Relaxed structures: NiCuAl3

The amount of Fe in NiCuAl3 was varied, by putting it in place of one Ni atom in cells of 30 and 20 atoms. In each cell the atoms and the lattice relaxed.

Fe substituting for Ni in NiCuAl3 (P3m1), 16.7% Fe, relaxed in r2SCAN (VASP):
{"group": "P31m", "cell": {"a": 7.036, "c": 9.782}, "sites": [["Al", "1a", 0, 0, 0.3216], ["Al", "1a", 0, 0, 0.8165], ["Al", "2b", "1/3", "2/3", 0.3186], ["Al", "2b", "1/3", "2/3", 0.8181], ["Al", "3c", 0, 0.3306, 0.519], ["Al", "3c", 0, 0.3327, 0.014], ["Al", "3c", 0, 0.6657, 0.1726], ["Al", "3c", 0, 0.674, 0.6722], ["Cu", "3c", 0, 0.6639, 0.4228], ["Cu", "3c", 0, 0.6656, 0.9235], ["Fe", "1a", 0, 0, 0.5686], ["Ni", "1a", 0, 0, 0.0704], ["Ni", "2b", "1/3", "2/3", 0.0697], ["Ni", "2b", "1/3", "2/3", 0.5688]]}

Fe substituting for Ni in NiCuAl3 (P3m1), 16.7% Fe, relaxed in PBEsol (GPAW):
{"group": "P31m", "cell": {"a": 7.044, "c": 9.798}, "sites": [["Al", "1a", 0, 0, 0.1834], ["Al", "1a", 0, 0, 0.679], ["Al", "2b", "1/3", "2/3", 0.1823], ["Al", "2b", "1/3", "2/3", 0.6817], ["Al", "3c", 0, 0.331, 0.4812], ["Al", "3c", 0, 0.3326, 0.9861], ["Al", "3c", 0, 0.6657, 0.8269], ["Al", "3c", 0, 0.6737, 0.3273], ["Cu", "3c", 0, 0.664, 0.5768], ["Cu", "3c", 0, 0.6654, 0.076], ["Fe", "1a", 0, 0, 0.4317], ["Ni", "1a", 0, 0, 0.9301], ["Ni", "2b", "1/3", "2/3", 0.4316], ["Ni", "2b", "1/3", "2/3", 0.9308]]}

Fe substituting for Ni in NiCuAl3 (P3m1), 25% Fe, relaxed in r2SCAN (VASP):
20
Lattice="-2.033 3.5178 -4.8955 2.03 -3.5195 -4.8955 -8.1199 0.0035 -0.0024" pbc="T T T"
Al -6.099 1.17 -7.997
Al -2.03 1.187 -8.012
Al -2.026 -1.169 -6.589
Al -6.094 -1.112 -6.581
Ni -4.057 -2.342 -5.57
Ni -0.002 -2.346 -5.569
Fe -6.091 1.175 -5.572
Ni -2.033 1.172 -5.569
Al -8.105 0.012 -5.083
Al -4.081 0.014 -5.061
Cu -2.023 -1.168 -4.158
Cu -6.102 -1.172 -4.145
Cu -8.13 2.339 -4.145
Cu -4.056 2.35 -4.133
Al -6.105 1.167 -3.14
Al -2.017 1.168 -3.116
Al -6.04 -1.202 -1.686
Al -2.075 -1.198 -1.682
Al -4.058 -0.022 -0.165
Al -0.002 -0.001 -0.172

Fe substituting for Ni in NiCuAl3 (P3m1), 25% Fe, relaxed in PBEsol (GPAW):
20
Lattice="-2.0348 3.5221 -4.9053 2.0328 -3.5232 -4.9053 -8.1299 0.0031 -0.0016" pbc="T T T"
Al -6.105 1.172 -8.013
Al -2.031 1.189 -8.025
Al -2.028 -1.171 -6.608
Al -6.101 -1.114 -6.599
Ni -4.061 -2.345 -5.579
Ni -0.002 -2.349 -5.577
Fe -6.098 1.176 -5.58
Ni -2.035 1.173 -5.577
Al -8.117 0.011 -5.09
Al -4.084 0.013 -5.064
Cu -6.11 -1.173 -4.156
Cu -2.024 -1.169 -4.169
Cu -8.138 2.341 -4.156
Cu -4.06 2.353 -4.147
Al -6.112 1.168 -3.14
Al -2.019 1.169 -3.119
Al -6.048 -1.203 -1.694
Al -2.078 -1.2 -1.69
Al -4.064 -0.02 -0.158
Al -0.001 -0.001 -0.171
